Relaxed structures: RbCuInF6

The In and Cu atoms of RbCuInF6 were arranged in different patterns on the sites that they share. All patterns used one cell of 18 atoms with 4 of these sites, and the atoms and the lattice relaxed.

RbCuInF6 (P312), spin-polarized, relaxed in PBEsol (GPAW):
{"group": "P312", "cell": {"a": 5.503, "c": 6.029}, "sites": [["Cu", "1f", "2/3", "1/3", 0.5], ["F", "6l", 0.3402, 0.0492, 0.6885], ["In", "1b", 0, 0, 0.5], ["Rb", "1c", "1/3", "2/3", 0]]}

RbCuInF6 (P-31c), spin-polarized, unstable to distortion according to a learned potential, relaxed in PBEsol (GPAW):
{"group": "P-31c", "cell": {"a": 5.504, "c": 12.045}, "sites": [["Cu", "2c", "1/3", "2/3", 0.25], ["F", "12i", 0.007, 0.3826, 0.3443], ["In", "2d", "1/3", "2/3", 0.75], ["Rb", "2b", 0, 0, 0]]}

RbCuInF6 (P-31m), spin-polarized, unstable to distortion according to a learned potential, relaxed in PBEsol (GPAW):
{"group": "P-31m", "cell": {"a": 5.612, "c": 11.823}, "sites": [["Cu", "2d", "1/3", "2/3", 0.5], ["F", "6k", 0, 0.3682, 0.0953], ["F", "6k", 0, 0.4032, 0.593], ["In", "2c", "1/3", "2/3", 0], ["Rb", "2e", 0, 0, 0.2965]]}
